Computed properties of Be4CdZn3Se8 (P3m1)

Be4CdZn3Se8 was built from Be4CdZn3Te8 (P3m1; itself made from ZnTe by substitution) by replacing Te by Se.

We optimised the atoms and lattice with plane-wave r2SCAN in our DFT code, keeping the symmetry. We then ran the hybrid HSE06 (VASP) on the result.

Computing times, on virtual CPUs of a shared AMD EPYC server
Method | k-points | One run
r2SCAN (our DFT code) | 7×7×1 | 89 s on 1 CPU
rSCAN (GPAW) | 7×7×1 | not given
PBEsol0 (our DFT code) | 4×4×1 | 1.7 min on 2 CPUs
HSE06 (VASP) | 4×4×1 | not given
One run is the wall time to compute the 16-atom cell from scratch, at fixed geometry with those k-points, plus any analysis of its bands, orbitals and charges, which differs between methods.

For the thermal conductivity, force constants were fitted to randomly displaced supercells, with k-meshes of their own, for the phonons' Boltzmann equation with three-phonon, four-phonon and isotope scattering. The crystal is perfect, ordered and at its 0 K volume, and conduction and scattering by electrons are left out. With r2SCAN or PBEsol, half of about 90 measured crystals came within a fifth and nine in ten within a factor of 2, not counting the softest and most anharmonic, for which no value is given. A random alloy can conduct several times less than an ordered one, and tens of times less if its masses differ widely. A learned potential lacks long-range dipole forces, and is typically 10 to 25% from DFT.

The crystal is trigonal (P3m1). Its primitive cell in POSCAR format:
Be4CdZn3Se8
1.0
3.8478 0 0
-1.9239 3.3323 0
0 0 25.7185
Be Zn Cd Se
4 3 1 8
Direct
0.3333 0.6667 0.9995
0.6667 0.3333 0.375
0.6667 0.3333 0.6196
0.6667 0.3333 0.885
0.6667 0.3333 0.1224
0.3333 0.6667 0.2532
0.3333 0.6667 0.4983
0.3333 0.6667 0.756
0.3333 0.6667 0.086
0.6667 0.3333 0.2167
0.3333 0.6667 0.348
0.6667 0.3333 0.4616
0.3333 0.6667 0.593
0.6667 0.3333 0.7058
0.3333 0.6667 0.8577
0.6667 0.3333 0.972

Band gap (eV): r2SCAN gives 2.10, HSE06 gives 2.57
Formation energy (eV/atom): r2SCAN gives −0.810
Volume per atom (Å³): r2SCAN gives 20.61
Mean lattice thermal conductivity at 300 K (W/(m K)): r2SCAN gives 10.3

In r2SCAN the gap is direct; the valence edge is mainly Se p. LDA in the program GPAW disagrees on the band gap, giving 1.35 eV. Local-orbital PBEsol+D3(BJ) in the program GPAW disagrees on the band gap, giving 1.40 eV.

At 0 K, r2SCAN finds no imaginary vibration at the zone centre.